Relaxed structures: CuGa2Te4

In CuGa2Te4, a fraction x of the Ga atoms was replaced by In. Every composition used one cell of 14 atoms with 4 of these sites, and the atoms and the lattice relaxed.

Cu2InGa3Te8 (F222), relaxed in PBEsol (VASP):
{"group": "F222", "cell": {"a": 11.542, "b": 11.586, "c": 12.217}, "sites": [["Cu", "8i", 0.25, 0.0019, 0.25], ["Ga", "4a", 0, 0, 0], ["Ga", "8h", 0.25, 0.25, 0.5032], ["In", "4b", 0, 0, 0.5], ["Te", "16k", 0.1199, 0.1318, 0.1345], ["Te", "16k", 0.1209, 0.1384, 0.6451]]}

CuInGaTe4 (P222), relaxed in PBEsol (VASP):
{"group": "P222", "cell": {"a": 5.853, "b": 5.88, "c": 6.113}, "sites": [["Cu", "1a", 0, 0, 0], ["Ga", "1f", 0.5, 0, 0.5], ["In", "1g", 0, 0.5, 0.5], ["Te", "4u", 0.2751, 0.2522, 0.7842]]}

Cu2In3GaTe8 (F222), relaxed in PBEsol (VASP):
{"group": "F222", "cell": {"a": 11.787, "b": 11.903, "c": 12.293}, "sites": [["Cu", "8i", 0.25, 0.0001, 0.75], ["Ga", "4a", 0, 0, 0], ["In", "4b", 0, 0, 0.5], ["In", "8h", 0.25, 0.25, 0.0034], ["Te", "16k", 0.1148, 0.133, 0.3492], ["Te", "16k", 0.1158, 0.1246, 0.8609]]}

CuIn2Te4 (P-42m), relaxed in r2SCAN (VASP):
{"group": "P-42m", "cell": {"a": 6.074, "c": 6.302}, "sites": [["Cu", "1a", 0, 0, 0], ["In", "2f", 0, 0.5, 0.5], ["Te", "4n", 0.2574, 0.2574, 0.786]]}

CuIn2Te4 (P-42m), relaxed in PBEsol (VASP):
{"group": "P-42m", "cell": {"a": 5.996, "c": 6.151}, "sites": [["Cu", "1a", 0, 0, 0], ["In", "2f", 0, 0.5, 0.5], ["Te", "4n", 0.2629, 0.2629, 0.7957]]}
